Computed properties of Pb4PSbBr2 (P2/m)

Pb4PSbBr2 was built from Pb4AsSbBr2 (P2/m) by replacing As by P.

The geometry is from r2SCAN (VASP, 450 eV cutoff) under symmetry constraints. Values from PBEsol (VASP), the machine-learned potential PET-OMat-S and vdW-DF2 (VASP) follow a separate relaxation.

Computing times, on virtual CPUs of a shared Intel Xeon server
Method | k-points | One run
r2SCAN (VASP) | 4×6×4 | 3.1 min on 2 CPUs
PBEsol (VASP) | 4×6×4 | 2.9 min on 1 CPU
vdW-DF2 (VASP) | 4×6×4 | 2.9 min on 2 CPUs
HSE12s (VASP) | 2×3×2 | 71 s on 16 CPUs
HSE06 (VASP) | 2×4×2 | 2.2 min on 16 CPUs
PET-OMat-S | n/a | under 1 s on 1 CPU
One run is the wall time to compute the 8-atom cell from scratch, at fixed geometry with those k-points, plus any analysis of its bands, orbitals and charges, which differs between methods. Semilocal runs correct the energies, forces and stresses of HSE06 (VASP) for a coarse k-mesh, and a single run's time leaves them out.

The formation energy's elemental references include the Br2 molecule and orthorhombic P. vdW-DF2 is the second nonlocal van der Waals functional, made for molecules.

Method | Formation energy (eV/atom) | Volume per atom (Å³) | Bulk modulus (GPa)
r2SCAN | −0.494 | 31.89 | n/a
PBEsol | −0.379 | 30.53 | n/a
PET-OMat-S | −0.400 | 32.66 | 33
vdW-DF2 | −0.520 | 35.44 | n/a

It has no band gap in r2SCAN. It has none in HSE06 either.

At 0 K, PET-OMat-S finds no imaginary vibration in a supercell of 16 atoms.

The crystal is monoclinic (P2/m). Its primitive cell in fractional coordinates:
a, b, c = 7.665, 4.437, 7.935 Å; α, β, γ = 90°, 109.03°, 90°
P 0.5 0.5 0
Br 0 0.5 0.5
Br 0.5 0 0.5
Sb 0 0 0
Pb 0.2771 0 0.7898
Pb 0.7229 0 0.2102
Pb 0.2566 0.5 0.2156
Pb 0.7434 0.5 0.7844